Relaxed structures: MgCdS2

In MgCdS2, every Cd atom was replaced by Zn or Hg. Each began in the structure of MgCdS2, and the atoms and the lattice relaxed within its symmetry.

MgCdS2 (I41/amd), relaxed in AM05 (VASP):
{"group": "I4_1/amd", "origin": 2, "cell": {"a": 5.308, "c": 10.657}, "sites": [["Cd", "4a", 0, 0.25, 0.875], ["Mg", "4b", 0, 0.25, 0.375], ["S", "8e", 0, 0.25, 0.1319]]}

MgCdS2 (I41/amd), relaxed in BEEF-vdW (VASP):
{"group": "I4_1/amd", "origin": 2, "cell": {"a": 5.393, "c": 10.844}, "sites": [["Cd", "4a", 0, 0.25, 0.875], ["Mg", "4b", 0, 0.25, 0.375], ["S", "8e", 0, 0.25, 0.1348]]}

MgCdS2 (I41/amd), relaxed in LDA (SIESTA):
{"group": "I4_1/amd", "origin": 2, "cell": {"a": 5.266, "c": 10.551}, "sites": [["Cd", "4a", 0, 0.25, 0.875], ["Mg", "4b", 0, 0.25, 0.375], ["S", "8e", 0, 0.25, 0.1306]]}

MgZnS2 (I41/amd), unstable to distortion according to a learned potential, relaxed in AM05 (VASP):
{"group": "I4_1/amd", "origin": 2, "cell": {"a": 5.122, "c": 10.166}, "sites": [["Mg", "4b", 0, 0.25, 0.375], ["S", "8e", 0, 0.25, 0.1188], ["Zn", "4a", 0, 0.25, 0.875]]}

MgZnS2 (I41/amd), unstable to distortion according to a learned potential, relaxed in BEEF-vdW (VASP):
{"group": "I4_1/amd", "origin": 2, "cell": {"a": 5.202, "c": 10.341}, "sites": [["Mg", "4b", 0, 0.25, 0.375], ["S", "8e", 0, 0.25, 0.1214], ["Zn", "4a", 0, 0.25, 0.875]]}

MgZnS2 (I41/amd), unstable to distortion according to a learned potential, relaxed in LDA (SIESTA):
{"group": "I4_1/amd", "origin": 2, "cell": {"a": 5.087, "c": 10.124}, "sites": [["Mg", "4b", 0, 0.25, 0.375], ["S", "8e", 0, 0.25, 0.1187], ["Zn", "4a", 0, 0.25, 0.875]]}

MgHgS2 (I41/amd), unstable to distortion according to a learned potential, relaxed in AM05 (VASP):
{"group": "I4_1/amd", "origin": 2, "cell": {"a": 5.253, "c": 11.222}, "sites": [["Hg", "4a", 0, 0.25, 0.875], ["Mg", "4b", 0, 0.25, 0.375], ["S", "8e", 0, 0.25, 0.1411]]}

MgHgS2 (I41/amd), unstable to distortion according to a learned potential, relaxed in BEEF-vdW (VASP):
{"group": "I4_1/amd", "origin": 2, "cell": {"a": 5.358, "c": 11.471}, "sites": [["Hg", "4a", 0, 0.25, 0.875], ["Mg", "4b", 0, 0.25, 0.375], ["S", "8e", 0, 0.25, 0.1452]]}

MgHgS2 (I41/amd), unstable to distortion according to a learned potential, relaxed in LDA (SIESTA):
{"group": "I4_1/amd", "origin": 2, "cell": {"a": 5.27, "c": 10.844}, "sites": [["Hg", "4a", 0, 0.25, 0.875], ["Mg", "4b", 0, 0.25, 0.375], ["S", "8e", 0, 0.25, 0.1365]]}

MgZnS2 (I41/amd), held on the lattice of MgCdS2, relaxed in r2SCAN (VASP) (doubtful):
{"group": "I4_1/amd", "origin": 2, "cell": {"a": 5.337, "c": 10.709}, "sites": [["Mg", "4b", 0, 0.25, 0.375], ["S", "8e", 0, 0.25, 0.1189], ["Zn", "4a", 0, 0.25, 0.875]]}

MgZnS2 (I41/amd), held on the lattice of MgCdS2, relaxed in PBEsol (Quantum ESPRESSO):
{"group": "I4_1/amd", "origin": 2, "cell": {"a": 5.302, "c": 10.641}, "sites": [["Mg", "4b", 0, 0.25, 0.375], ["S", "8e", 0, 0.25, 0.117], ["Zn", "4a", 0, 0.25, 0.875]]}

MgZnS2 (I41/amd), held on the lattice of MgCdS2, relaxed in AM05 (VASP):
{"group": "I4_1/amd", "origin": 2, "cell": {"a": 5.308, "c": 10.657}, "sites": [["Mg", "4b", 0, 0.25, 0.375], ["S", "8e", 0, 0.25, 0.1171], ["Zn", "4a", 0, 0.25, 0.875]]}

MgZnS2 (I41/amd), held on the lattice of MgCdS2, relaxed in BEEF-vdW (VASP):
{"group": "I4_1/amd", "origin": 2, "cell": {"a": 5.393, "c": 10.846}, "sites": [["Mg", "4b", 0, 0.25, 0.375], ["S", "8e", 0, 0.25, 0.1213], ["Zn", "4a", 0, 0.25, 0.875]]}

MgZnS2 (I41/amd), held on the lattice of MgCdS2, relaxed in LDA (SIESTA):
{"group": "I4_1/amd", "origin": 2, "cell": {"a": 5.266, "c": 10.552}, "sites": [["Mg", "4b", 0, 0.25, 0.375], ["S", "8e", 0, 0.25, 0.1166], ["Zn", "4a", 0, 0.25, 0.875]]}
